Hexagonal GeMgTe2 from first principles

GeMgTe2 was derived from SnZnTe2 (P-6m2; itself made from InSe by substitution) by replacing Zn by Mg, then replacing Sn by Ge.

rev-vdW-DF2: plane-wave DFT (VASP), gave the structure

Computing times, on virtual CPUs of a shared server
Method | k-points | One run
rev-vdW-DF2 (VASP) | 9×9×2 | 2.5 min on 6 CPUs
One run is the wall time to compute the 8-atom cell from scratch, at fixed geometry with those k-points, plus any analysis of its bands, orbitals and charges, which differs between methods.

The cell's proportions changed by 26% as it relaxed. A machine-learned potential finds that this structure, once disturbed, distorts and gains at least 116 meV per atom. The density of states is a broadened average over interpolated bands, and can be 20% or more from the value at the Fermi level itself.

The crystal is hexagonal (P-6m2). Its primitive cell in extended XYZ format, in Å:
8
Lattice="4.6787 0 0 -2.3394 4.0519 0 0 0 14.6557" pbc="T T T"
Mg 0 2.701 12.228
Mg 0 2.701 2.427
Ge 0 0 8.62
Ge 0 0 6.036
Te 2.339 1.351 12.885
Te 2.339 1.351 1.77
Te 0 2.701 9.362
Te 0 2.701 5.294

Property | rev-vdW-DF2
Formation energy (eV/atom) | −0.233
Volume per atom (Å³) | 34.73
Density of states at E_F (states/eV per atom) | 0.57

It has no band gap in rev-vdW-DF2, and the states at the Fermi level are mainly Te p.